Relaxed structures: MgY2S3

The outermost plane of Y on both faces of a (100) film of MgY2S3 was replaced by Sc, La or Dy. The film has 24 atoms in its cell. They relaxed, at the in-plane lattice that an earlier step gave it.

A (100) film of MgY2S3, about 8 Å thick ({110} on the underlying cubic axes), relaxed in PBEsol:
24
Lattice="16.3269 0 0 0 3.7939 0 0 0 18.6911" pbc="T T F"
S 0 1.897 6.398
S 5.624 1.897 6.43
S 10.702 1.897 6.43
Y 2.81 1.897 6.574
Y 13.517 1.897 6.574
Mg 8.163 1.897 6.996
Mg 0 0 8.037
S 2.622 0 8.401
Y 5.375 0 8.383
Y 10.952 0 8.383
S 13.704 0 8.401
S 8.163 0 8.594
S 0 1.897 10.097
Y 2.788 1.897 10.308
S 5.541 1.897 10.29
S 10.786 1.897 10.29
Y 13.539 1.897 10.308
Mg 8.163 1.897 10.654
Mg 0 0 11.695
Y 5.354 0 12.118
Y 10.973 0 12.118
S 2.539 0 12.261
S 8.163 0 12.294
S 13.788 0 12.261

A (100) film of MgY2S3, about 8 Å thick ({110} on the underlying cubic axes), with Sc for the outermost Y, relaxed in PBEsol:
24
Lattice="16.3269 0 0 0 3.7939 0 0 0 18.8982" pbc="T T F"
S 5.431 1.897 6.53
S 10.896 1.897 6.53
S 0 1.897 6.62
Sc 2.764 1.897 6.951
Mg 8.163 1.897 7.006
Sc 13.563 1.897 6.951
Mg 0 0 8.201
Y 5.318 0 8.446
Y 11.009 0 8.446
S 2.591 0 8.51
S 8.163 0 8.535
S 13.736 0 8.51
S 0 1.897 10.364
S 5.572 1.897 10.389
S 10.754 1.897 10.389
Y 2.846 1.897 10.452
Y 13.481 1.897 10.452
Mg 8.163 1.897 10.697
Mg 0 0 11.892
Sc 5.4 0 11.948
Sc 10.927 0 11.948
S 8.163 0 12.278
S 2.733 0 12.369
S 13.594 0 12.369

A (100) film of MgY2S3, about 8 Å thick ({110} on the underlying cubic axes), with La for the outermost Y, relaxed in PBEsol:
24
Lattice="16.3269 0 0 0 3.7939 0 0 0 18.8982" pbc="T T F"
S 0 1.897 6.38
La 2.888 1.897 6.485
La 13.439 1.897 6.485
S 5.78 1.897 6.563
S 10.547 1.897 6.563
Mg 8.163 1.897 7.233
Mg 0 0 8.044
S 2.646 0 8.481
Y 5.399 0 8.514
Y 10.928 0 8.514
S 13.681 0 8.481
S 8.163 0 8.861
S 0 1.897 10.037
Y 2.765 1.897 10.384
S 5.517 1.897 10.418
S 10.809 1.897 10.418
Y 13.562 1.897 10.384
Mg 8.163 1.897 10.854
Mg 0 0 11.666
S 2.383 0 12.335
S 13.944 0 12.335
La 5.276 0 12.413
La 11.051 0 12.413
S 8.163 0 12.518

A (100) film of MgY2S3, about 8 Å thick ({110} on the underlying cubic axes), with Dy for the outermost Y, spin-polarized, relaxed in PBEsol:
24
Lattice="16.3269 0 0 0 3.7939 0 0 0 18.8982" pbc="T T F"
S 0 1.897 6.444
Dy 2.825 1.897 6.576
S 5.684 1.897 6.56
S 10.643 1.897 6.56
Dy 13.502 1.897 6.576
Mg 8.163 1.897 7.144
Mg 0 0 8.064
S 2.657 0 8.45
Y 5.398 0 8.492
Y 10.929 0 8.492
S 13.67 0 8.45
S 8.163 0 8.765
S 0 1.897 10.133
Y 2.766 1.897 10.407
S 5.507 1.897 10.448
S 10.82 1.897 10.448
Y 13.561 1.897 10.407
Mg 8.163 1.897 10.834
Mg 0 0 11.754
S 2.479 0 12.338
Dy 5.339 0 12.323
Dy 10.988 0 12.323
S 13.848 0 12.338
S 8.163 0 12.454
